Hexagonal InVC2 from first principles

The starting structure is that of SiC (P6_3mc), with Si replaced by equal parts of In and V in one ordered arrangement.

Quantum ESPRESSO relaxed the cell in PBEsol, with GBRV 1.5 ultrasoft PBEsol pseudopotentials, cutoffs of 50 Ry for the orbitals and 400 Ry for the density, and Gaussian smearing of 0.02 eV. A copy was also relaxed with the machine-learned potential PET-OMat-S.

Computing times, on virtual CPUs of a shared server
Method | k-points | One run
PBEsol (Quantum ESPRESSO) | 8×8×2 | 84 s on 2 CPUs
PET-OMat-S | n/a | under 1 s on 1 CPU
One run is the wall time to compute the 8-atom cell from scratch, at fixed geometry with those k-points, plus any analysis of its bands, orbitals and charges, which differs between methods.

The formation energy's elemental references include diamond-cubic C.

The crystal is hexagonal (P63mc). Its primitive cell in JSON:
{"lattice_angstrom": [[3.4134, 0.0, 0.0], [-1.7067, 2.9561, 0.0], [0.0, 0.0, 10.7799]], "species": ["C", "C", "C", "C", "V", "V", "In", "In"], "fractional": [[0.6667, 0.3333, 0.7277], [0.3333, 0.6667, 0.2277], [0.0, 0.0, 0.5218], [0.0, 0.0, 0.0218], [0.0, 0.0, 0.6883], [0.0, 0.0, 0.1883], [0.6667, 0.3333, 0.9382], [0.3333, 0.6667, 0.4382]]}

V has 4 C at 1.79 to 2.02 Å; In has 4 C at 2.17 to 2.27 Å.

At 0 K, PBEsol finds no imaginary vibration at the zone centre. In PBEsol it is unstable against its elements.

Property | PBEsol | PET-OMat-S
Band gap (eV) | 0.59 | n/a
Formation energy (eV/atom) | 0.672 | 0.640
Volume per atom (Å³) | 13.60 | 14.06
Bulk modulus (GPa) | 147 | 132
Shear modulus (GPa) | 46 | 41
Highest TO phonon at Γ (cm⁻¹) | 876 | 872

In PBEsol the gap is indirect; the conduction edge is mainly V d.